FeTaO4 (F222)

This crystal was derived from FeNbO4 (I-4m2) by replacing Nb by Ta.

PBEsol: plane-wave DFT (VASP), gave the structure
HSE06: hybrid DFT (VASP), at the PBEsol geometry
PBE+U: plane-wave DFT (GPAW; U = 4.0 eV on Fe 3d), at the PBEsol geometry
PET-OMat-S: machine-learned potential, relaxed for itself

Computing times, on virtual CPUs of a shared server
Method | k-points | One run
PBEsol (VASP) | 5×5×5 | not given
PBE+U (GPAW) | 5×5×5 | 2.8 min on 6 CPUs
r2SCAN+rVV10 (VASP) | 5×5×5 | not given
HSE06 (VASP) | 3×3×3 | not given
PET-OMat-S | n/a | under 1 s on 1 CPU
One run is the wall time to compute the 12-atom cell from scratch, at fixed geometry with those k-points, plus any analysis of its bands, orbitals and charges, which differs between methods.

To within 0.02 Å, the relaxed crystal has the higher symmetry I-4m2. In a test of crystals so near a higher symmetry, about one in twenty had stopped over 1 meV per atom short of its minimum. Bulk FeTaO4 was computed with one antiparallel order, which can lower its symmetry. At its relaxed geometry under PBEsol, the parallel order ends about 430 meV per magnetic atom higher, and no other order was tried.

data_FeTaO4
_symmetry_space_group_name_H-M 'F222'
_symmetry_Int_Tables_number 22
_cell_length_a 5.434
_cell_length_b 5.435
_cell_length_c 9.914
_cell_angle_alpha 90
_cell_angle_beta 90
_cell_angle_gamma 90
loop_
_atom_site_label
_atom_site_fract_x
_atom_site_fract_y
_atom_site_fract_z
O1 0 0 0.2129
O2 0.25 0.25 0.0479
Fe1 0 0 0
Ta1 0.25 0.25 0.25

Ta has 6 O at 1.96 to 2.00 Å; Fe has 6 O at 1.98 to 2.11 Å.

Property | Method and value
Band gap (eV) | PBEsol gives 0.99, HSE06 gives 3.45, PBE+U gives 2.22
Formation energy (eV/atom) | PBEsol gives −2.219
Volume per atom (Å³) | PBEsol gives 12.20, PET-OMat-S gives 12.80
Bulk modulus (GPa) | PET-OMat-S gives 167

In PBEsol the gap is nearly direct; the valence edge is mainly Fe d and O p; the conduction edge is mainly Fe d.

A sample of this composition has been made, with a cell that fits P42/mnm (quoted by Hiroi, 2015).

At 0 K, PET-OMat-S finds no imaginary vibration at the zone centre.